Relaxed structures: Ni7Ag

One point defect at a time was put into Ni7Ag: Ni vacancy (next to 2 Ag and 10 Ni); Ag-on-Ni antisite (next to 2 Ag and 10 Ni). The perfect cell has 32 atoms. Its lattice was held, and the atoms relaxed.

A neutral Ni vacancy (next to 2 Ag and 10 Ni) in Ni7Ag (Fm-3m), 32-atom cell, spin-polarized, relaxed in r2SCAN (VASP):
{"group": "Cmmm", "cell": {"a": 10.104, "b": 10.104, "c": 7.145}, "sites": [["Ag", "4g", 0.2341, 0, 0], ["Ag", "4j", 0, 0.2538, 0.5], ["Ni", "2b", 0, 0.5, 0], ["Ni", "2c", 0, 0.5, 0.5], ["Ni", "2d", 0, 0, 0.5], ["Ni", "4e", 0.25, 0.25, 0], ["Ni", "4f", 0.25, 0.25, 0.5], ["Ni", "4h", 0.2498, 0.5, 0.5], ["Ni", "4i", 0, 0.2494, 0], ["Ni", "16r", 0.1241, 0.1271, 0.2541], ["Ni", "16r", 0.1261, 0.3766, 0.2455]]}

A neutral Ni vacancy (next to 2 Ag and 10 Ni) in Ni7Ag (Fm-3m), 32-atom cell, spin-polarized, relaxed in PBEsol (VASP):
{"group": "Cmmm", "cell": {"a": 10.035, "b": 10.035, "c": 7.095}, "sites": [["Ag", "4g", 0.2347, 0, 0], ["Ag", "4j", 0, 0.2538, 0.5], ["Ni", "2b", 0, 0.5, 0], ["Ni", "2c", 0, 0.5, 0.5], ["Ni", "2d", 0, 0, 0.5], ["Ni", "4e", 0.25, 0.25, 0], ["Ni", "4f", 0.25, 0.25, 0.5], ["Ni", "4h", 0.2494, 0.5, 0.5], ["Ni", "4i", 0, 0.2481, 0], ["Ni", "16r", 0.1241, 0.1266, 0.2542], ["Ni", "16r", 0.1261, 0.3764, 0.2454]]}

A neutral Ag-on-Ni antisite (next to 2 Ag and 10 Ni) in Ni7Ag (Fm-3m), 32-atom cell, spin-polarized, relaxed in r2SCAN (VASP):
{"group": "Cmmm", "cell": {"a": 10.104, "b": 10.104, "c": 7.145}, "sites": [["Ag", "2a", 0, 0, 0], ["Ag", "4g", 0.2455, 0.5, 0], ["Ag", "4j", 0, 0.2502, 0.5], ["Ni", "2b", 0, 0.5, 0], ["Ni", "2c", 0, 0.5, 0.5], ["Ni", "2d", 0, 0, 0.5], ["Ni", "4e", 0.25, 0.25, 0], ["Ni", "4f", 0.25, 0.25, 0.5], ["Ni", "4h", 0.2489, 0.5, 0.5], ["Ni", "4i", 0, 0.2578, 0], ["Ni", "16r", 0.124, 0.3753, 0.2512], ["Ni", "16r", 0.1302, 0.1282, 0.2562]]}

A neutral Ag-on-Ni antisite (next to 2 Ag and 10 Ni) in Ni7Ag (Fm-3m), 32-atom cell, spin-polarized, relaxed in PBEsol (VASP):
{"group": "Cmmm", "cell": {"a": 10.035, "b": 10.035, "c": 7.095}, "sites": [["Ag", "2a", 0, 0, 0], ["Ag", "4g", 0.2454, 0.5, 0], ["Ag", "4j", 0, 0.2501, 0.5], ["Ni", "2b", 0, 0.5, 0], ["Ni", "2c", 0, 0.5, 0.5], ["Ni", "2d", 0, 0, 0.5], ["Ni", "4e", 0.25, 0.25, 0], ["Ni", "4f", 0.25, 0.25, 0.5], ["Ni", "4h", 0.2489, 0.5, 0.5], ["Ni", "4i", 0, 0.2568, 0], ["Ni", "16r", 0.124, 0.3754, 0.2513], ["Ni", "16r", 0.1299, 0.1279, 0.2557]]}
